CaZn3Ta4N4O8 (P-42m)

This crystal was derived from CaTaNO2 (I4/mcm) by replacing 75% of the Ca by Zn in an ordered pattern.

The geometry is from HSE06 (VASP, 520 eV cutoff) under symmetry constraints. Values from r2SCAN (VASP) follow a separate relaxation.

Computing times, on virtual CPUs of a shared Intel Xeon server
Method | k-points | One run
HSE06 (VASP) | 3×3×2 | not given
r2SCAN (VASP) | 4×4×3 | not given
mBJ (VASP) | 4×4×3 | not given
TASK (GPAW) | 4×4×3 | 14 min on 8 CPUs
r2SCAN50 (VASP) | 2×2×2 | not given
One run is the wall time to compute the 20-atom cell from scratch, at fixed geometry with those k-points, plus any analysis of its bands, orbitals and charges, which differs between methods. Semilocal runs correct the energies, forces and stresses of HSE06 (VASP) for a coarse k-mesh, and a single run's time leaves them out.

A machine-learned potential finds that this structure, once disturbed, distorts and gains at least 180 meV per atom. The HSE06 k-mesh is coarse, which can put its gap about 0.05 eV off.

The crystal is tetragonal (P-42m). Its primitive cell in POSCAR format:
CaZn3Ta4N4O8
1.0
0 5.3455 0
5.3455 0 0
0 0 -8.069
N O Zn Ca Ta
4 8 3 1 4
Direct
0 0 0.75
0.5 0.5 0.25
0 0 0.25
0.5 0.5 0.75
0.6668 0.1668 0.9912
0.1658 0.6658 0.4947
0.8342 0.3342 0.4947
0.3332 0.8332 0.9912
0.1658 0.3342 0.0053
0.6668 0.8332 0.5088
0.3332 0.1668 0.5088
0.8342 0.6658 0.0053
0.5 0 0.75
0 0.5 0.25
0 0.5 0.75
0.5 0 0.25
0 0 0.9989
0.5 0.5 0.5011
0 0 0.5011
0.5 0.5 0.9989

At 0 K, the machine-learned potential MACE-MPA-0+D3(BJ) finds it unstable, with imaginary vibration at the zone centre (down to 275i cm⁻¹).

Property | HSE06 | r2SCAN
Band gap (eV) | 1.62 | 0.76
Formation energy (eV/atom) | −1.720 | −1.860
Volume per atom (Å³) | 11.53 | 11.60
Harmonic-mean electron mass (m_e) | n/a | 0.226

In HSE06 the gap is direct in this ordered cell; the valence edge is mainly N p; the conduction edge is mainly Zn s. r2SCAN50 typically makes a semiconductor's gap 2.2 eV too wide. The hybrid r2SCAN50 in the program VASP disagrees on the band gap, giving 4.26 eV. mBJ in the program VASP disagrees on the band gap, giving 2.55 eV.